Orthorhombic Nb2TaMo from first principles

Nb2TaMo was built from Nb2WMo (Cmm2; itself made from Mo by substitution) by replacing W by Ta.

Our DFT code relaxed the cell in r2SCAN, with our DFT code's soft PAW datasets, plane waves to 500 eV, Gaussian smearing of 0.1 eV. A copy was also relaxed with PBEsol (our DFT code).

Computing times, on virtual CPUs of a shared AMD EPYC server
Method | k-points | One run
r2SCAN (our DFT code) | 14×14×4 | 60 s on 1 CPU
PBEsol (our DFT code) | 14×14×4 | 45 s on 1 CPU
SCAN (VASP) | 14×14×4 | not given
MS-PBEl (VASP) | 14×14×4 | not given
HSE06 (our DFT code) | 11×11×3 | 73 s on 2 CPUs
HISS (our DFT code) | 11×11×3 | 79 s on 2 CPUs
PBEsol+DMFT (w2dynamics) | 16×16×4 | not given
One run is the wall time to compute the 4-atom cell from scratch, at fixed geometry with those k-points, plus any analysis of its bands, orbitals and charges, which differs between methods. DMFT's k-points and times are for primitive cells, which can have fewer atoms, and one run covers its bands and all the iterations of its loop.

The plasma energy is the unscreened one, from the bands' slopes on the Fermi surface, which was sampled on a fine grid of its own, and not on the k-mesh. It is not the plasmon's energy, which is shifted by transitions between bands. Among metals that have been measured, Drude fits to optical data mostly come within 10% of such values for simple and noble metals. They are up to about 40% lower for transition metals and their compounds, and lower still for strongly correlated ones. The mean over directions is a root mean square. Spin-orbit coupling can matter with Ta: in tests on metals with 5d elements, it lowered the plasma energy by 5% typically and 17% at most. The resistivity is only the part that phonons cause in a perfect, ordered crystal, by the Boltzmann equation with harmonic phonons and no thermal expansion. In tests, half of 74 compounds measured 1.1 to 2 times r2SCAN's value, or 1.2 to 2.1 times PBEsol's, in part from their defects. A quarter measured more, carbides often several times as much, and a few about a third less than was computed. Spin-orbit coupling is left out, and can matter with Ta: in tests with Ta, W, Re, Ir and Pt, leaving it out put the resistivity 4 to 36% low. The mean over directions is the inverse of the mean conductivity, and is near a polycrystal's value.

The crystal is orthorhombic, Cmm2 (No. 35), with a = 3.256 Å, b = 4.715 Å, c = 9.054 Å. Its sites are Nb 2a (0, 0, 0.499), 2b (0, 1/2, 0.760); Mo 2a (0, 0, 0.001); Ta 2b (0, 1/2, 0.240).

At 0 K, r2SCAN finds no imaginary vibration in a supercell of 200 atoms.

Property | r2SCAN | PBEsol
Formation energy (eV/atom) | −0.049 | −0.048
Volume per atom (Å³) | 17.37 | 16.96
Resistivity from phonons at 300 K (mean over directions), in μΩ cm | 13.6 | 11.7
Drude plasma energy (mean over directions), in eV | 7.41 | 7.58

It has no band gap in r2SCAN, and the states at the Fermi level are mainly Nb d and Ta d. It has none in HSE06 or HISS either. Dynamical mean-field theory (PBEsol+DMFT in w2dynamics; U = 3.2 eV and J = 0.53 eV on Mo d; U = 3 eV and J = 0.48 eV on Nb d) describes the paramagnet at 600 K. Such results depend on U and J. The paramagnet is a Fermi liquid. It has a mass enhancement of 1.1 and no large unscreened d moment.